Relaxed structures: ScCuHfSe4

In ScCuHfSe4, every Cu atom was replaced by Li or Ag. Each began in the structure of ScCuHfSe4, and the atoms and the lattice relaxed within its symmetry.

ScCuHfSe4 (Imma), relaxed in PBEsol (VASP):
{"group": "Imma", "cell": {"a": 7.601, "b": 7.636, "c": 10.8}, "sites": [["Cu", "4e", 0, 0.25, 0.6212], ["Hf", "4c", 0.25, 0.25, 0.25], ["Sc", "4a", 0, 0, 0], ["Se", "8h", 0, 0.0053, 0.2498], ["Se", "8i", 0.2457, 0.25, 0.0055]]}

ScLiHfSe4 (Imma), relaxed in PBEsol (VASP):
{"group": "Imma", "cell": {"a": 7.7, "b": 7.789, "c": 10.981}, "sites": [["Hf", "4c", 0.25, 0.25, 0.25], ["Li", "4e", 0, 0.25, 0.6213], ["Sc", "4a", 0, 0, 0], ["Se", "8h", 0, 0.0131, 0.2465], ["Se", "8i", 0.2393, 0.25, 0.0095]]}

ScAgHfSe4 (Imma), relaxed in PBEsol (VASP):
{"group": "Imma", "cell": {"a": 7.777, "b": 7.863, "c": 11.096}, "sites": [["Ag", "4e", 0, 0.25, 0.6222], ["Hf", "4c", 0.25, 0.25, 0.25], ["Sc", "4a", 0, 0, 0], ["Se", "8h", 0, 0.0174, 0.2444], ["Se", "8i", 0.2342, 0.25, 0.012]]}
